Relaxed structures: PdCrO2

Shear strain was applied to PdCrO2 between [0001] and [1-100]. The strain is the decrease of the right angle between them, in hundredths of a radian. Indices refer to the conventional cell of the ordered crystal (R-3m). Only the atoms relaxed in the strained cells.

PdCrO2 (R-3m), +1.2% shear strain between [0001] and [1-100], spin-polarized, not the ground state, relaxed in PBE (VASP):
{"group": "C2/m", "cell": {"a": 5.149, "b": 2.973, "c": 6.261, "beta": 105.22}, "sites": [["Cr", "2d", 0, 0.5, 0.5], ["O", "4i", 0.1138, 0, 0.3354], ["Pd", "2a", 0, 0, 0]]}

PdCrO2 (R-3m), +2.4% shear strain between [0001] and [1-100], spin-polarized, not the ground state, relaxed in PBE (VASP):
{"group": "C2/m", "cell": {"a": 5.15, "b": 2.973, "c": 6.241, "beta": 104.58}, "sites": [["Cr", "2d", 0, 0.5, 0.5], ["O", "4i", 0.1157, 0, 0.3354], ["Pd", "2a", 0, 0, 0]]}

PdCrO2 (R-3m), +3.6% shear strain between [0001] and [1-100], spin-polarized, not the ground state, relaxed in PBE (VASP):
{"group": "C2/m", "cell": {"a": 5.15, "b": 2.973, "c": 6.222, "beta": 103.94}, "sites": [["Cr", "2d", 0, 0.5, 0.5], ["O", "4i", 0.1176, 0, 0.3353], ["Pd", "2a", 0, 0, 0]]}
